Relaxed structures: NaYZnN2

In NaYZnN2, one Zn atom in 5 was replaced by Al, Sb or Au. All runs used one cell of 25 atoms, in which the atoms and the lattice relaxed.

Al substituting for Zn in NaYZnN2 (I4mm), 1 in 5, spin-polarized, relaxed in PBE (Quantum ESPRESSO):
{"group": "I4", "cell": {"a": 7.896, "c": 12.432}, "sites": [["Al", "2a", 0, 0, 0.9909], ["N", "2a", 0, 0, 0.1361], ["N", "2a", 0, 0, 0.8498], ["N", "8c", 0.0973, 0.298, 0.6424], ["N", "8c", 0.1022, 0.2993, 0.3445], ["Na", "2a", 0, 0, 0.3473], ["Na", "8c", 0.1017, 0.3045, 0.8475], ["Y", "2a", 0, 0, 0.6753], ["Y", "8c", 0.1026, 0.3032, 0.1748], ["Zn", "8c", 0.1046, 0.3019, 0.491]]}

Sb substituting for Zn in NaYZnN2 (I4mm), 1 in 5, spin-polarized, relaxed in PBE (Quantum ESPRESSO):
25
Lattice="-3.48 -7.0921 -0.0139 7.1439 -3.6379 -0.0077 -1.8324 5.3778 6.2625" pbc="T T T"
N 0.05 -7.085 1.777
N 3.589 -7.065 1.768
N 0.034 -3.591 1.796
N 3.54 -3.569 1.774
N -0.134 0.231 1.805
Y -1.7 -5.325 2.196
Y 1.783 -5.349 2.182
Y 1.855 -1.897 2.241
Y 5.336 -1.769 2.203
Y -1.82 -1.722 2.201
Na -3.383 -3.639 4.24
N 1.722 -5.177 4.321
N -1.805 -1.73 4.315
Na -0.038 0.015 4.345
Na 3.467 -0.045 4.329
N 1.773 1.748 4.332
N -1.818 1.864 4.321
Na -0.014 -3.503 4.376
Na 3.602 -3.543 4.374
N 1.767 -1.795 4.35
Zn -1.865 -1.747 6.149
Zn 1.778 -1.737 6.162
Zn 1.751 1.765 6.154
Zn -1.814 1.869 6.161
Sb -1.554 4.844 6.157

Au substituting for Zn in NaYZnN2 (I4mm), 1 in 5, spin-polarized, relaxed in PBE (Quantum ESPRESSO):
{"group": "I4", "cell": {"a": 7.84, "c": 12.608}, "sites": [["Au", "2a", 0, 0, 0.9929], ["N", "2a", 0, 0, 0.1576], ["N", "2a", 0, 0, 0.8347], ["N", "8c", 0.1021, 0.301, 0.6391], ["N", "8c", 0.1022, 0.302, 0.3465], ["Na", "2a", 0, 0, 0.3504], ["Na", "8c", 0.1001, 0.2995, 0.8468], ["Y", "2a", 0, 0, 0.6667], ["Y", "8c", 0.0994, 0.297, 0.1763], ["Zn", "8c", 0.1047, 0.3045, 0.4907]]}
